Relaxed structures: ReMn5Pt2

Biaxial strain was applied to ReMn5Pt2 in the (001) plane. Positive strain is tensile. The atoms and the rest of the lattice relaxed, so that the only stress is the imposed one.

ReMn5Pt2 (P4/mmm), -3% biaxial strain in the (001) plane, spin-polarized, relaxed in PBE (VASP):
{"group": "P4/mmm", "cell": {"a": 3.662, "c": 7.532}, "sites": [["Mn", "1d", 0.5, 0.5, 0.5], ["Mn", "4i", 0, 0.5, 0.2487], ["Pt", "1a", 0, 0, 0], ["Pt", "1b", 0, 0, 0.5], ["Re", "1c", 0.5, 0.5, 0]]}

ReMn5Pt2 (P4/mmm), -1.5% biaxial strain in the (001) plane, spin-polarized, relaxed in PBE (VASP):
{"group": "P4/mmm", "cell": {"a": 3.719, "c": 7.443}, "sites": [["Mn", "1d", 0.5, 0.5, 0.5], ["Mn", "4i", 0, 0.5, 0.248], ["Pt", "1a", 0, 0, 0], ["Pt", "1b", 0, 0, 0.5], ["Re", "1c", 0.5, 0.5, 0]]}

ReMn5Pt2 (P4/mmm), +1.5% biaxial strain in the (001) plane, spin-polarized, relaxed in PBE (VASP):
{"group": "P4/mmm", "cell": {"a": 3.832, "c": 7.291}, "sites": [["Mn", "1d", 0.5, 0.5, 0.5], ["Mn", "4i", 0, 0.5, 0.2468], ["Pt", "1a", 0, 0, 0], ["Pt", "1b", 0, 0, 0.5], ["Re", "1c", 0.5, 0.5, 0]]}

ReMn5Pt2 (P4/mmm), +3% biaxial strain in the (001) plane, spin-polarized, relaxed in PBE (VASP):
{"group": "P4/mmm", "cell": {"a": 3.888, "c": 7.249}, "sites": [["Mn", "1d", 0.5, 0.5, 0.5], ["Mn", "4i", 0, 0.5, 0.2459], ["Pt", "1a", 0, 0, 0], ["Pt", "1b", 0, 0, 0.5], ["Re", "1c", 0.5, 0.5, 0]]}

ReMn5Pt2 (P4/mmm), +3% biaxial strain in the (001) plane, other dimensions held, spin-polarized, relaxed in PBE (VASP):
{"group": "P4/mmm", "cell": {"a": 3.888, "c": 7.357}, "sites": [["Mn", "1d", 0.5, 0.5, 0.5], ["Mn", "4i", 0, 0.5, 0.2452], ["Pt", "1a", 0, 0, 0], ["Pt", "1b", 0, 0, 0.5], ["Re", "1c", 0.5, 0.5, 0]]}
